Relaxed structures: HfTaC2

Biaxial strain was applied to HfTaC2 in the (10-10) plane. Positive strain is tensile. Indices refer to the conventional cell of the ordered crystal (R-3m). On the cubic axes of the simpler crystal in which Hf and Ta aren't told apart, (10-10) is of the type {211}. The atoms and the rest of the lattice relaxed, so that the only stress is the imposed one.

HfTaC2 (R-3m), -1% biaxial strain in the (10-10) plane, relaxed in r2SCAN (VASP):
{"group": "C2/m", "cell": {"a": 5.588, "b": 3.176, "c": 5.526, "beta": 109.59}, "sites": [["C", "4i", 0.247, 0.5, 0.2413], ["Hf", "2d", 0, 0.5, 0.5], ["Ta", "2a", 0, 0, 0]]}

HfTaC2 (R-3m), -1% biaxial strain in the (10-10) plane, relaxed in PBEsol (VASP):
{"group": "C2/m", "cell": {"a": 5.558, "b": 3.158, "c": 5.493, "beta": 109.56}, "sites": [["C", "4i", 0.2469, 0.5, 0.2412], ["Hf", "2d", 0, 0.5, 0.5], ["Ta", "2a", 0, 0, 0]]}

HfTaC2 (R-3m), -1% biaxial strain in the (10-10) plane, relaxed in rev-vdW-DF2 (CP2K):
{"group": "C2/m", "cell": {"a": 5.565, "b": 3.165, "c": 5.498, "beta": 109.6}, "sites": [["C", "4i", 0.2469, 0.5, 0.241], ["Hf", "2d", 0, 0.5, 0.5], ["Ta", "2a", 0, 0, 0]]}

HfTaC2 (R-3m), -2% biaxial strain in the (10-10) plane, relaxed in r2SCAN (VASP):
{"group": "C2/m", "cell": {"a": 5.62, "b": 3.143, "c": 5.476, "beta": 109.77}, "sites": [["C", "4i", 0.2469, 0.5, 0.2415], ["Hf", "2d", 0, 0.5, 0.5], ["Ta", "2a", 0, 0, 0]]}

HfTaC2 (R-3m), -2% biaxial strain in the (10-10) plane, relaxed in PBEsol (VASP):
{"group": "C2/m", "cell": {"a": 5.591, "b": 3.126, "c": 5.442, "beta": 109.69}, "sites": [["C", "4i", 0.2469, 0.5, 0.2414], ["Hf", "2d", 0, 0.5, 0.5], ["Ta", "2a", 0, 0, 0]]}

HfTaC2 (R-3m), -2% biaxial strain in the (10-10) plane, relaxed in rev-vdW-DF2 (CP2K):
{"group": "C2/m", "cell": {"a": 5.597, "b": 3.133, "c": 5.448, "beta": 109.75}, "sites": [["C", "4i", 0.2468, 0.5, 0.2412], ["Hf", "2d", 0, 0.5, 0.5], ["Ta", "2a", 0, 0, 0]]}

HfTaC2 (R-3m), -3% biaxial strain in the (10-10) plane, relaxed in r2SCAN (VASP):
{"group": "C2/m", "cell": {"a": 5.653, "b": 3.111, "c": 5.426, "beta": 109.94}, "sites": [["C", "4i", 0.2468, 0.5, 0.2417], ["Hf", "2d", 0, 0.5, 0.5], ["Ta", "2a", 0, 0, 0]]}

HfTaC2 (R-3m), -3% biaxial strain in the (10-10) plane, relaxed in PBEsol (VASP):
{"group": "C2/m", "cell": {"a": 5.626, "b": 3.094, "c": 5.391, "beta": 109.83}, "sites": [["C", "4i", 0.2469, 0.5, 0.2416], ["Hf", "2d", 0, 0.5, 0.5], ["Ta", "2a", 0, 0, 0]]}

HfTaC2 (R-3m), -3% biaxial strain in the (10-10) plane, relaxed in rev-vdW-DF2 (CP2K):
{"group": "C2/m", "cell": {"a": 5.63, "b": 3.101, "c": 5.398, "beta": 109.91}, "sites": [["C", "4i", 0.2468, 0.5, 0.2413], ["Hf", "2d", 0, 0.5, 0.5], ["Ta", "2a", 0, 0, 0]]}

HfTaC2 (R-3m), -3% biaxial strain in the (10-10) plane, other dimensions held, relaxed in r2SCAN (VASP):
{"group": "C2/m", "cell": {"a": 5.556, "b": 3.111, "c": 5.427, "beta": 109.95}, "sites": [["C", "4i", 0.2471, 0.5, 0.2418], ["Hf", "2d", 0, 0.5, 0.5], ["Ta", "2a", 0, 0, 0]]}

HfTaC2 (R-3m), -3% biaxial strain in the (10-10) plane, other dimensions held, relaxed in PBEsol (VASP):
{"group": "C2/m", "cell": {"a": 5.525, "b": 3.094, "c": 5.395, "beta": 109.96}, "sites": [["C", "4i", 0.2471, 0.5, 0.2418], ["Hf", "2d", 0, 0.5, 0.5], ["Ta", "2a", 0, 0, 0]]}

HfTaC2 (R-3m), -3% biaxial strain in the (10-10) plane, other dimensions held, relaxed in rev-vdW-DF2 (CP2K):
{"group": "C2/m", "cell": {"a": 5.538, "b": 3.101, "c": 5.4, "beta": 109.99}, "sites": [["C", "4i", 0.247, 0.5, 0.2415], ["Hf", "2d", 0, 0.5, 0.5], ["Ta", "2a", 0, 0, 0]]}
